Relaxed structures: ZnIn2Se4

In ZnIn2Se4, one In atom in 10 (site 1 of 2) was replaced by Cd or Hg. All runs used one cell of 35 atoms, in which the atoms and the lattice relaxed.

Cd substituting for In (site 1 of 2) in ZnIn2Se4 (I-4), 1 in 10, relaxed in PBEsol (VASP):
{"group": "I-4", "cell": {"a": 12.689, "c": 11.452}, "sites": [["Cd", "2b", 0, 0, 0.5], ["In", "2d", 0, 0.5, 0.75], ["In", "8g", 0.1011, 0.7007, 0.0007], ["In", "8g", 0.102, 0.1975, 0.252], ["Se", "8g", 0.0339, 0.8351, 0.6341], ["Se", "8g", 0.0382, 0.3642, 0.3665], ["Se", "8g", 0.061, 0.3348, 0.8674], ["Se", "8g", 0.064, 0.8627, 0.1339], ["Se", "8g", 0.2357, 0.2361, 0.6315], ["Zn", "2a", 0, 0, 0], ["Zn", "8g", 0.0985, 0.7002, 0.502]]}

Cd substituting for In (site 1 of 2) in ZnIn2Se4 (I-4), 1 in 10, relaxed in LDA (CP2K):
{"group": "I-4", "cell": {"a": 12.566, "c": 11.337}, "sites": [["Cd", "2b", 0, 0, 0.5], ["In", "2d", 0, 0.5, 0.75], ["In", "8g", 0.1009, 0.7008, 0.0006], ["In", "8g", 0.1021, 0.1977, 0.252], ["Se", "8g", 0.0327, 0.8347, 0.6346], ["Se", "8g", 0.0376, 0.3656, 0.3658], ["Se", "8g", 0.0619, 0.3336, 0.8666], ["Se", "8g", 0.0652, 0.8634, 0.1347], ["Se", "8g", 0.2343, 0.2354, 0.6322], ["Zn", "2a", 0, 0, 0], ["Zn", "8g", 0.0984, 0.7001, 0.5018]]}

Hg substituting for In (site 1 of 2) in ZnIn2Se4 (I-4), 1 in 10, relaxed in PBEsol (VASP):
{"group": "I-4", "cell": {"a": 12.692, "c": 11.448}, "sites": [["Hg", "2b", 0, 0, 0.5], ["In", "2d", 0, 0.5, 0.75], ["In", "8g", 0.1012, 0.7009, 0.0009], ["In", "8g", 0.1021, 0.1975, 0.2519], ["Se", "8g", 0.0335, 0.8339, 0.635], ["Se", "8g", 0.0383, 0.364, 0.3666], ["Se", "8g", 0.0606, 0.3346, 0.8671], ["Se", "8g", 0.0639, 0.8628, 0.1341], ["Se", "8g", 0.2357, 0.236, 0.6312], ["Zn", "2a", 0, 0, 0], ["Zn", "8g", 0.0986, 0.6999, 0.5021]]}

Hg substituting for In (site 1 of 2) in ZnIn2Se4 (I-4), 1 in 10, relaxed in LDA (CP2K):
{"group": "I-4", "cell": {"a": 12.568, "c": 11.336}, "sites": [["Hg", "2b", 0, 0, 0.5], ["In", "2d", 0, 0.5, 0.75], ["In", "8g", 0.101, 0.7009, 0.0008], ["In", "8g", 0.1022, 0.1977, 0.2519], ["Se", "8g", 0.0323, 0.8336, 0.6354], ["Se", "8g", 0.0376, 0.3654, 0.3659], ["Se", "8g", 0.0615, 0.3334, 0.8663], ["Se", "8g", 0.065, 0.8635, 0.1348], ["Se", "8g", 0.2343, 0.2352, 0.6319], ["Zn", "2a", 0, 0, 0], ["Zn", "8g", 0.0985, 0.6998, 0.5019]]}
